Relaxed structures: Ta2WMo6

In Ta2WMo6, every W atom was replaced by Co, Ni or Nb. Each began in the structure of Ta2WMo6, and the atoms and the lattice relaxed within its symmetry.

Ta2WMo6 (C2/m), relaxed in HSE12s:
{"group": "C2/m", "cell": {"a": 13.092, "b": 4.467, "c": 5.251, "beta": 111.39}, "sites": [["Mo", "4i", 0.0539, 0.5, 0.778], ["Mo", "4i", 0.166, 0.5, 0.3279], ["Mo", "4i", 0.2229, 0, 0.1189], ["Ta", "4i", 0.1137, 0, 0.5607], ["W", "2a", 0, 0, 0]]}

Ta2CoMo6 (C2/m), spin-polarized, relaxed in PBEsol:
{"group": "C2/m", "cell": {"a": 13.026, "b": 4.431, "c": 5.15, "beta": 111.75}, "sites": [["Co", "2a", 0, 0, 0], ["Mo", "4i", 0.0528, 0.5, 0.7753], ["Mo", "4i", 0.1654, 0.5, 0.327], ["Mo", "4i", 0.222, 0, 0.1149], ["Ta", "4i", 0.1122, 0, 0.5546]]}

Ta2CoMo6 (C2/m), spin-polarized, relaxed in HSE06:
{"group": "C2/m", "cell": {"a": 13.192, "b": 4.451, "c": 5.167, "beta": 111.71}, "sites": [["Co", "2a", 0, 0, 0], ["Mo", "4i", 0.0504, 0.5, 0.7694], ["Mo", "4i", 0.1656, 0.5, 0.3257], ["Mo", "4i", 0.2213, 0, 0.1164], ["Ta", "4i", 0.1139, 0, 0.5578]]}

Ta2CoMo6 (C2/m), spin-polarized, relaxed in HSE12s:
{"group": "C2/m", "cell": {"a": 13.213, "b": 4.447, "c": 5.161, "beta": 111.69}, "sites": [["Co", "2a", 0, 0, 0], ["Mo", "4i", 0.05, 0.5, 0.768], ["Mo", "4i", 0.1656, 0.5, 0.3254], ["Mo", "4i", 0.2214, 0, 0.1174], ["Ta", "4i", 0.1144, 0, 0.5592]]}

Ta2NiMo6 (C2/m), relaxed in PBEsol:
{"group": "C2/m", "cell": {"a": 13.09, "b": 4.436, "c": 5.129, "beta": 111.7}, "sites": [["Mo", "4i", 0.052, 0.5, 0.7709], ["Mo", "4i", 0.1656, 0.5, 0.3269], ["Mo", "4i", 0.2219, 0, 0.1152], ["Ni", "2a", 0, 0, 0], ["Ta", "4i", 0.1128, 0, 0.5573]]}

Ta2NiMo6 (C2/m), relaxed in HSE06:
{"group": "C2/m", "cell": {"a": 13.215, "b": 4.442, "c": 5.129, "beta": 111.77}, "sites": [["Mo", "4i", 0.0502, 0.5, 0.7669], ["Mo", "4i", 0.1658, 0.5, 0.326], ["Mo", "4i", 0.2213, 0, 0.1163], ["Ni", "2a", 0, 0, 0], ["Ta", "4i", 0.1135, 0, 0.5575]]}

Ta2NiMo6 (C2/m), relaxed in HSE12s:
{"group": "C2/m", "cell": {"a": 13.208, "b": 4.436, "c": 5.12, "beta": 111.78}, "sites": [["Mo", "4i", 0.0498, 0.5, 0.7671], ["Mo", "4i", 0.1659, 0.5, 0.326], ["Mo", "4i", 0.2213, 0, 0.1165], ["Ni", "2a", 0, 0, 0], ["Ta", "4i", 0.1136, 0, 0.5569]]}

Ta2NbMo6 (C2/m), relaxed in PBEsol:
{"group": "C2/m", "cell": {"a": 13.093, "b": 4.476, "c": 5.268, "beta": 111.21}, "sites": [["Mo", "4i", 0.0553, 0.5, 0.7764], ["Mo", "4i", 0.1668, 0.5, 0.3286], ["Mo", "4i", 0.2237, 0, 0.118], ["Nb", "2a", 0, 0, 0], ["Ta", "4i", 0.1138, 0, 0.5627]]}

Ta2NbMo6 (C2/m), relaxed in HSE06:
{"group": "C2/m", "cell": {"a": 13.145, "b": 4.483, "c": 5.286, "beta": 111.12}, "sites": [["Mo", "4i", 0.0548, 0.5, 0.7756], ["Mo", "4i", 0.1666, 0.5, 0.3272], ["Mo", "4i", 0.2239, 0, 0.1206], ["Nb", "2a", 0, 0, 0], ["Ta", "4i", 0.1144, 0, 0.5652]]}

Ta2NbMo6 (C2/m), relaxed in HSE12s:
{"group": "C2/m", "cell": {"a": 13.132, "b": 4.475, "c": 5.281, "beta": 111.08}, "sites": [["Mo", "4i", 0.0547, 0.5, 0.7755], ["Mo", "4i", 0.1666, 0.5, 0.3268], ["Mo", "4i", 0.2241, 0, 0.1211], ["Nb", "2a", 0, 0, 0], ["Ta", "4i", 0.1146, 0, 0.5659]]}
